Relaxed structures: Fe2Rh3In

Biaxial strain was applied to Fe2Rh3In in the (11-20) plane. Positive strain is tensile. Indices refer to the conventional cell of the ordered crystal (P-3m1). On the cubic axes of the simpler crystal in which Fe and In aren't told apart, (11-20) is of the type {110}. The atoms and the rest of the lattice relaxed, so that the only stress is the imposed one.

Fe2Rh3In (P-3m1), -1% biaxial strain in the (11-20) plane, spin-polarized, relaxed in PBEsol (VASP):
{"group": "C2/m", "cell": {"a": 7.351, "b": 4.327, "c": 5.269, "beta": 90.0}, "sites": [["Fe", "4i", 0.1674, 0.5, 0.8337], ["In", "2c", 0, 0, 0.5], ["Rh", "2a", 0, 0, 0], ["Rh", "4i", 0.1651, 0.5, 0.3131]]}

Fe2Rh3In (P-3m1), -0.5% biaxial strain in the (11-20) plane, spin-polarized, relaxed in PBEsol (VASP):
{"group": "C2/m", "cell": {"a": 7.388, "b": 4.307, "c": 5.296, "beta": 90.0}, "sites": [["Fe", "4i", 0.1671, 0.5, 0.834], ["In", "2c", 0, 0, 0.5], ["Rh", "2a", 0, 0, 0], ["Rh", "4i", 0.1659, 0.5, 0.3124]]}

Fe2Rh3In (P-3m1), +0.5% biaxial strain in the (11-20) plane, spin-polarized, relaxed in PBEsol (VASP):
{"group": "C2/m", "cell": {"a": 7.462, "b": 4.267, "c": 5.349, "beta": 90.0}, "sites": [["Fe", "4i", 0.1663, 0.5, 0.8344], ["In", "2c", 0, 0, 0.5], ["Rh", "2a", 0, 0, 0], ["Rh", "4i", 0.1674, 0.5, 0.3105]]}

Fe2Rh3In (P-3m1), +1% biaxial strain in the (11-20) plane, spin-polarized, relaxed in PBEsol (VASP):
{"group": "C2/m", "cell": {"a": 7.5, "b": 4.246, "c": 5.375, "beta": 90.0}, "sites": [["Fe", "4i", 0.1659, 0.5, 0.8345], ["In", "2c", 0, 0, 0.5], ["Rh", "2a", 0, 0, 0], ["Rh", "4i", 0.1683, 0.5, 0.3094]]}

Fe2Rh3In (P-3m1), +1% biaxial strain in the (11-20) plane, other dimensions held, spin-polarized, relaxed in PBEsol (VASP):
{"group": "C2/m", "cell": {"a": 7.5, "b": 4.287, "c": 5.375, "beta": 90.0}, "sites": [["Fe", "4i", 0.1663, 0.5, 0.8345], ["In", "2c", 0, 0, 0.5], ["Rh", "2a", 0, 0, 0], ["Rh", "4i", 0.1675, 0.5, 0.3095]]}
